Relaxed structures: CrNi5

In CrNi5, every Ni atom was replaced by Co, Cu, Pt or Au. Each began in the structure of CrNi5, and the atoms and the lattice relaxed within its symmetry.

CrCo5 (P4/mmm), spin-polarized, relaxed in r2SCAN:
{"group": "P4/mmm", "cell": {"a": 2.461, "c": 10.776}, "sites": [["Co", "1d", 0.5, 0.5, 0.5], ["Co", "2g", 0, 0, 0.335], ["Co", "2h", 0.5, 0.5, 0.1722], ["Cr", "1a", 0, 0, 0]]}

CrCu5 (P4/mmm), not the ground state, relaxed in r2SCAN (doubtful):
{"group": "P4/mmm", "cell": {"a": 2.467, "c": 11.233}, "sites": [["Cr", "1a", 0, 0, 0], ["Cu", "1d", 0.5, 0.5, 0.5], ["Cu", "2g", 0, 0, 0.3361], ["Cu", "2h", 0.5, 0.5, 0.1707]]}

CrAu5 (P4/mmm), spin-polarized, not the ground state, relaxed in PBEsol:
{"group": "P4/mmm", "cell": {"a": 2.937, "c": 11.55}, "sites": [["Au", "1d", 0.5, 0.5, 0.5], ["Au", "2g", 0, 0, 0.3282], ["Au", "2h", 0.5, 0.5, 0.1529], ["Cr", "1a", 0, 0, 0]]}

CrCu5 (P4/mmm), held on the lattice of CrNi5, relaxed in r2SCAN:
{"group": "P4/mmm", "cell": {"a": 2.455, "c": 10.575}, "sites": [["Cr", "1a", 0, 0, 0], ["Cu", "1d", 0.5, 0.5, 0.5], ["Cu", "2g", 0, 0, 0.3367], ["Cu", "2h", 0.5, 0.5, 0.172]]}

CrCu5 (P4/mmm), held on the lattice of CrNi5, relaxed in PBEsol:
{"group": "P4/mmm", "cell": {"a": 2.438, "c": 10.55}, "sites": [["Cr", "1a", 0, 0, 0], ["Cu", "1d", 0.5, 0.5, 0.5], ["Cu", "2g", 0, 0, 0.3365], ["Cu", "2h", 0.5, 0.5, 0.1715]]}
